Relaxed structures: Zn7S2Te5

One point defect at a time was put into Zn7S2Te5: S vacancy (site 1 of 2); Zn vacancy (site 3 of 7); Zn vacancy (site 6 of 7). The perfect cell has 42 atoms. Its lattice was held, and the atoms relaxed.

Zn7S2Te5 (R3m), relaxed in r2SCAN+D3(BJ)-ATM:
{"group": "R3m", "cell": {"a": 4.169, "c": 71.357}, "sites": [["S", "3a", 0, 0, 0.1054], ["S", "3a", 0, 0, 0.6806], ["Te", "3a", 0, 0, 0.251], ["Te", "3a", 0, 0, 0.3927], ["Te", "3a", 0, 0, 0.5342], ["Te", "3a", 0, 0, 0.8175], ["Te", "3a", 0, 0, 0.9678], ["Zn", "3a", 0, 0, 0.0729], ["Zn", "3a", 0, 0, 0.2143], ["Zn", "3a", 0, 0, 0.3558], ["Zn", "3a", 0, 0, 0.4975], ["Zn", "3a", 0, 0, 0.6481], ["Zn", "3a", 0, 0, 0.7806], ["Zn", "3a", 0, 0, 0.9312]]}

A neutral S vacancy (site 1 of 2) in Zn7S2Te5 (R3m), 42-atom cell, relaxed in r2SCAN:
41
Lattice="-6.2831 -3.6275 0 -6.2831 3.6275 0 2.0944 -1.2092 -23.8881" pbc="T T T"
S -2.219 -3.564 -22.864
S -4.306 0.076 -22.864
S -0.158 0.091 -22.85
Zn -4.325 -2.366 -22.268
Zn -6.396 1.301 -22.268
Zn -2.29 1.322 -22.108
Te -4.365 -2.375 -19.649
Te -6.409 1.34 -19.649
Te -2.408 1.39 -19.387
Zn -6.426 -1.093 -18.761
Zn -2.266 -1.143 -18.761
Zn -4.586 2.648 -18.207
S -2.038 -1.313 -16.407
S -6.165 -1.207 -16.407
Zn 0.509 -0.294 -16.149
Zn -4.09 -0.787 -15.56
Zn -7.646 0.308 -15.56
Te 0.18 -0.104 -13.325
Te -8.262 -0.075 -13.074
Te -4.066 -0.063 -13.074
Zn -1.863 1.076 -12.227
Zn -4.131 -2.508 -12.137
Zn -6.177 1.204 -12.137
Te -2.017 1.165 -9.572
Te -4.129 -2.464 -9.513
Te -6.214 1.18 -9.513
Zn -6.234 -1.248 -8.548
Zn -2.036 -1.233 -8.548
Zn -4.11 2.373 -8.544
Te -6.291 -1.205 -5.915
Te -2.102 -1.205 -5.915
Te -4.189 2.419 -5.909
Zn -8.387 0.008 -4.926
Zn -4.201 0.004 -4.926
Zn -0.013 0.007 -4.929
Te -8.448 0.05 -2.295
Te -4.267 0.036 -2.295
Te -0.09 0.052 -2.295
Zn -4.273 -2.386 -1.306
Zn -6.353 1.266 -1.306
Zn -2.199 1.269 -1.292

A neutral S vacancy (site 1 of 2) in Zn7S2Te5 (R3m), 42-atom cell, relaxed in PBEsol:
41
Lattice="-6.2346 -3.5996 0 -6.2346 3.5996 0 2.0782 -1.1999 -23.7202" pbc="T T T"
S -2.197 -3.537 -22.695
S -4.27 0.072 -22.695
S -0.156 0.09 -22.676
Zn -4.286 -2.347 -22.112
Zn -6.345 1.286 -22.112
Zn -2.264 1.307 -21.955
Te -4.323 -2.372 -19.507
Te -6.341 1.33 -19.507
Te -2.395 1.383 -19.252
Zn -6.372 -1.091 -18.631
Zn -2.241 -1.135 -18.631
Zn -4.535 2.619 -18.06
S -1.992 -1.283 -16.293
S -6.12 -1.233 -16.293
Zn 0.471 -0.272 -16.045
Zn -4.052 -0.785 -15.454
Zn -7.581 0.302 -15.454
Te 0.173 -0.1 -13.25
Te -8.207 -0.073 -12.982
Te -4.04 -0.055 -12.982
Zn -4.11 -2.484 -12.057
Zn -1.848 1.067 -12.142
Zn -6.139 1.201 -12.057
Te -4.102 -2.443 -9.451
Te -6.17 1.174 -9.451
Te -2.007 1.159 -9.509
Zn -6.19 -1.235 -8.49
Zn -2.025 -1.221 -8.49
Zn -4.083 2.357 -8.484
Te -6.244 -1.194 -5.875
Te -2.088 -1.194 -5.875
Te -4.16 2.402 -5.868
Zn -8.324 0.009 -4.889
Zn -4.17 0.005 -4.889
Zn -0.015 0.009 -4.892
Te -8.381 0.049 -2.279
Te -4.233 0.035 -2.279
Te -0.091 0.052 -2.277
Zn -4.239 -2.369 -1.292
Zn -6.303 1.256 -1.292
Zn -2.182 1.26 -1.274

A neutral S vacancy (site 1 of 2) in Zn7S2Te5 (R3m), 42-atom cell, relaxed in r2SCAN+D3(BJ)-ATM:
41
Lattice="-6.2539 -3.6107 0 -6.2539 3.6107 0 2.0846 -1.2036 -23.7858" pbc="T T T"
S -2.205 -3.548 -22.76
S -4.284 0.072 -22.76
S -0.159 0.092 -22.744
Zn -4.302 -2.355 -22.17
Zn -6.365 1.293 -22.17
Zn -2.275 1.313 -22.011
Te -4.337 -2.378 -19.561
Te -6.363 1.334 -19.561
Te -2.395 1.383 -19.303
Zn -6.39 -1.093 -18.685
Zn -2.248 -1.141 -18.685
Zn -4.544 2.624 -18.099
S -2.014 -1.293 -16.338
S -6.141 -1.22 -16.338
Zn 0.509 -0.294 -16.065
Zn -4.07 -0.768 -15.507
Zn -7.624 0.298 -15.507
Te 0.171 -0.099 -13.275
Te -8.236 -0.073 -13.027
Te -4.055 -0.053 -13.027
Zn -1.862 1.075 -12.176
Zn -4.12 -2.488 -12.09
Zn -6.159 1.201 -12.09
Te -4.113 -2.45 -9.478
Te -6.189 1.176 -9.478
Te -2.011 1.161 -9.534
Zn -6.207 -1.24 -8.512
Zn -2.029 -1.226 -8.512
Zn -4.094 2.364 -8.51
Te -6.262 -1.199 -5.891
Te -2.092 -1.199 -5.891
Te -4.171 2.408 -5.887
Zn -8.348 0.008 -4.904
Zn -4.181 0.004 -4.904
Zn -0.013 0.007 -4.905
Te -8.408 0.049 -2.285
Te -4.247 0.036 -2.285
Te -0.09 0.052 -2.282
Zn -4.252 -2.375 -1.296
Zn -6.323 1.259 -1.296
Zn -2.189 1.264 -1.281

A neutral Zn vacancy (site 3 of 7) in Zn7S2Te5 (R3m), 42-atom cell, relaxed in r2SCAN:
41
Lattice="-6.2831 -3.6275 0 -6.2831 3.6275 0 2.0944 -1.2092 -23.8881" pbc="T T T"
S -8.377 0 -22.896
S -4.189 0 -22.896
S 0 0 -22.896
Zn -4.189 -2.419 -22.272
Zn -6.283 1.209 -22.272
Zn -2.095 1.209 -22.271
Te -4.189 -2.419 -19.628
Te -6.283 1.21 -19.628
Te -2.095 1.21 -19.628
Zn -6.283 -1.209 -18.65
Zn -2.095 -1.209 -18.65
Zn -4.189 2.419 -18.645
S -6.283 -1.209 -16.323
S -2.094 -1.209 -16.323
S -4.188 2.418 -16.318
Zn -8.373 0.002 -15.691
Zn -4.188 -0.004 -15.691
Zn -0.003 0.002 -15.691
Te -8.383 -0.003 -13.05
Te -4.188 0.006 -13.05
Te 0.006 -0.003 -13.05
Zn -4.189 -2.406 -12.034
Zn -6.293 1.203 -12.034
Zn -2.083 1.203 -12.034
Te -4.189 -2.595 -9.445
Te -6.13 1.297 -9.445
Te -2.248 1.298 -9.445
Zn -6.283 -1.209 -8.594
Zn -2.094 -1.209 -8.594
Te -4.189 2.419 -6.11
Te -6.283 -1.209 -5.927
Te -2.094 -1.209 -5.927
Zn -8.46 -0.048 -4.974
Zn 0.083 -0.048 -4.974
Zn -4.189 0.095 -4.974
Te -8.378 0.001 -2.331
Te -4.189 0 -2.331
Te -0.001 0.001 -2.331
Zn -4.189 -2.42 -1.339
Zn -6.282 1.21 -1.339
Zn -2.097 1.211 -1.339

A neutral Zn vacancy (site 3 of 7) in Zn7S2Te5 (R3m), 42-atom cell, relaxed in PBEsol:
41
Lattice="-6.2346 -3.5996 0 -6.2346 3.5996 0 2.0782 -1.1999 -23.7202" pbc="T T T"
S -8.313 0.002 -22.737
S -4.158 -0.001 -22.737
S 0 0 -22.737
Zn -4.157 -2.4 -22.124
Zn -6.235 1.201 -22.124
Zn -2.08 1.201 -22.126
Te -4.156 -2.401 -19.493
Te -6.233 1.201 -19.493
Te -2.08 1.201 -19.493
Zn -6.235 -1.2 -18.508
Zn -2.078 -1.2 -18.508
Zn -4.156 2.4 -18.499
S -6.235 -1.2 -16.195
S -2.078 -1.2 -16.195
S -4.156 2.4 -16.186
Zn -8.308 0.003 -15.57
Zn -4.156 -0.006 -15.57
Zn -0.005 0.003 -15.57
Te -8.315 -0.002 -12.943
Te -4.156 0.003 -12.943
Te 0.004 -0.002 -12.943
Zn -4.156 -2.392 -11.925
Zn -6.241 1.195 -11.925
Zn -2.07 1.195 -11.925
Te -4.156 -2.624 -9.353
Te -6.04 1.312 -9.353
Te -2.273 1.312 -9.354
Zn -6.235 -1.2 -8.552
Zn -2.078 -1.2 -8.552
Te -4.156 2.4 -6.132
Te -6.234 -1.2 -5.899
Te -2.078 -1.2 -5.899
Zn -8.403 -0.052 -4.958
Zn 0.09 -0.052 -4.958
Zn -4.156 0.104 -4.958
Te -8.315 -0.001 -2.333
Te -4.157 0.002 -2.333
Te 0.001 -0.001 -2.333
Zn -4.157 -2.4 -1.338
Zn -6.235 1.2 -1.338
Zn -2.08 1.201 -1.338

A neutral Zn vacancy (site 3 of 7) in Zn7S2Te5 (R3m), 42-atom cell, relaxed in r2SCAN+D3(BJ)-ATM:
41
Lattice="-6.2539 -3.6107 0 -6.2539 3.6107 0 2.0846 -1.2036 -23.7858" pbc="T T T"
S -8.338 0.001 -22.796
S -4.17 0 -22.796
S 0 0 -22.796
Zn -4.169 -2.408 -22.181
Zn -6.254 1.204 -22.181
Zn -2.085 1.204 -22.182
Te -4.169 -2.408 -19.546
Te -6.253 1.204 -19.546
Te -2.086 1.204 -19.546
Zn -6.254 -1.204 -18.566
Zn -2.085 -1.203 -18.566
Zn -4.169 2.407 -18.56
S -6.254 -1.204 -16.248
S -2.084 -1.204 -16.248
S -4.169 2.407 -16.242
Zn -8.334 0.002 -15.622
Zn -4.169 -0.005 -15.622
Zn -0.004 0.002 -15.622
Te -8.342 -0.003 -12.991
Te -4.169 0.005 -12.991
Te 0.005 -0.003 -12.991
Zn -4.169 -2.396 -11.974
Zn -6.263 1.198 -11.974
Zn -2.075 1.198 -11.974
Te -4.169 -2.6 -9.396
Te -6.087 1.3 -9.396
Te -2.252 1.3 -9.396
Zn -6.254 -1.204 -8.565
Zn -2.084 -1.203 -8.565
Te -4.17 2.407 -6.101
Te -6.254 -1.204 -5.905
Te -2.085 -1.203 -5.905
Zn -8.422 -0.048 -4.959
Zn 0.084 -0.048 -4.958
Zn -4.169 0.097 -4.959
Te -8.339 0 -2.326
Te -4.17 0.001 -2.326
Te 0 0 -2.326
Zn -4.17 -2.408 -1.335
Zn -6.253 1.205 -1.335
Zn -2.087 1.205 -1.335

A neutral Zn vacancy (site 6 of 7) in Zn7S2Te5 (R3m), 42-atom cell, spin-polarized, relaxed in r2SCAN:
41
Lattice="-6.2831 -3.6275 0 -6.2831 3.6275 0 2.0944 -1.2092 -23.8881" pbc="T T T"
S -8.371 0.004 -22.868
S -4.189 -0.007 -22.868
S -0.007 0.004 -22.868
Zn -4.189 -2.393 -22.191
Zn -6.306 1.197 -22.191
Zn -2.073 1.197 -22.193
Te -4.189 -2.61 -19.584
Te -6.117 1.306 -19.584
Te -2.257 1.303 -19.584
Zn -6.282 -1.208 -18.7
Zn -2.095 -1.211 -18.7
S -6.283 -1.209 -16.363
S -2.094 -1.21 -16.363
S -4.188 2.418 -16.36
Zn -8.462 -0.049 -15.816
Zn 0.085 -0.049 -15.817
Zn -4.188 0.098 -15.816
Te -8.37 0.005 -13.108
Te -4.189 -0.009 -13.108
Te -0.008 0.005 -13.108
Zn -4.189 -2.427 -12.15
Zn -6.276 1.214 -12.15
Zn -2.103 1.214 -12.15
Te -4.188 -2.42 -9.5
Te -6.282 1.21 -9.5
Te -2.097 1.211 -9.501
Zn -6.283 -1.21 -8.536
Zn -2.094 -1.208 -8.536
Zn -4.19 2.419 -8.53
Te -6.283 -1.212 -5.897
Te -2.092 -1.208 -5.897
Te -4.19 2.419 -5.893
Zn -8.376 0 -4.919
Zn -4.188 -0.001 -4.919
Zn -0.001 0 -4.907
Te -8.377 0 -2.3
Te -4.189 0 -2.3
Te 0 0 -2.285
Zn -4.184 -2.415 -1.281
Zn -6.283 1.203 -1.281
Zn -2.1 1.213 -1.281

A neutral Zn vacancy (site 6 of 7) in Zn7S2Te5 (R3m), 42-atom cell, spin-polarized, relaxed in PBEsol:
41
Lattice="-6.2346 -3.5996 0 -6.2346 3.5996 0 2.0782 -1.1999 -23.7202" pbc="T T T"
S -8.303 0.004 -22.687
S -4.155 -0.011 -22.687
S -0.007 0.004 -22.687
Zn -4.155 -2.379 -22.02
Zn -6.252 1.189 -22.02
Zn -2.058 1.188 -22.02
Te -4.156 -2.637 -19.426
Te -6.029 1.318 -19.426
Te -2.283 1.318 -19.427
Zn -6.234 -1.201 -18.583
Zn -2.077 -1.2 -18.583
S -6.236 -1.199 -16.252
S -2.079 -1.199 -16.252
S -4.158 2.401 -16.296
Zn -8.396 -0.046 -15.723
Zn 0.08 -0.046 -15.722
Zn -4.158 0.095 -15.723
Te -8.308 0.004 -13.035
Te -4.157 -0.006 -13.035
Te -0.007 0.004 -13.034
Zn -4.157 -2.406 -12.073
Zn -6.23 1.204 -12.073
Zn -2.085 1.204 -12.073
Te -4.156 -2.4 -9.444
Te -6.234 1.2 -9.444
Te -2.081 1.201 -9.444
Zn -6.235 -1.201 -8.476
Zn -2.078 -1.199 -8.476
Zn -4.158 2.401 -8.472
Te -6.234 -1.203 -5.856
Te -2.075 -1.199 -5.856
Te -4.159 2.401 -5.854
Zn -8.312 0 -4.879
Zn -4.156 -0.001 -4.879
Zn 0 0 -4.863
Te -8.312 0 -2.278
Te -4.156 0 -2.278
Te 0.001 0 -2.26
Zn -4.149 -2.396 -1.255
Zn -6.234 1.192 -1.255
Zn -2.085 1.204 -1.256

A neutral Zn vacancy (site 6 of 7) in Zn7S2Te5 (R3m), 42-atom cell, spin-polarized, relaxed in r2SCAN+D3(BJ)-ATM:
41
Lattice="-6.2539 -3.6107 0 -6.2539 3.6107 0 2.0846 -1.2036 -23.7858" pbc="T T T"
S -8.331 0.004 -22.762
S -4.169 -0.009 -22.762
S -0.007 0.004 -22.763
Zn -4.169 -2.385 -22.093
Zn -6.273 1.193 -22.093
Zn -2.066 1.193 -22.094
Te -4.169 -2.612 -19.492
Te -6.076 1.306 -19.492
Te -2.261 1.306 -19.493
Zn -6.254 -1.204 -18.623
Zn -2.085 -1.204 -18.623
S -6.254 -1.204 -16.291
S -2.085 -1.203 -16.291
S -4.169 2.407 -16.307
Zn -8.422 -0.048 -15.755
Zn 0.083 -0.048 -15.755
Zn -4.169 0.096 -15.755
Te -8.331 0.004 -13.06
Te -4.17 -0.008 -13.06
Te -0.007 0.004 -13.059
Zn -4.169 -2.415 -12.102
Zn -6.247 1.208 -12.102
Zn -2.092 1.208 -12.102
Te -4.169 -2.408 -9.464
Te -6.253 1.204 -9.464
Te -2.087 1.205 -9.464
Zn -6.254 -1.205 -8.499
Zn -2.084 -1.203 -8.499
Zn -4.17 2.408 -8.494
Te -6.254 -1.206 -5.872
Te -2.082 -1.202 -5.872
Te -4.171 2.408 -5.869
Zn -8.338 0 -4.896
Zn -4.169 -0.001 -4.896
Zn -0.001 0 -4.882
Te -8.338 0 -2.288
Te -4.169 0 -2.288
Te 0 0 -2.272
Zn -4.164 -2.404 -1.272
Zn -6.254 1.197 -1.272
Zn -2.091 1.207 -1.272
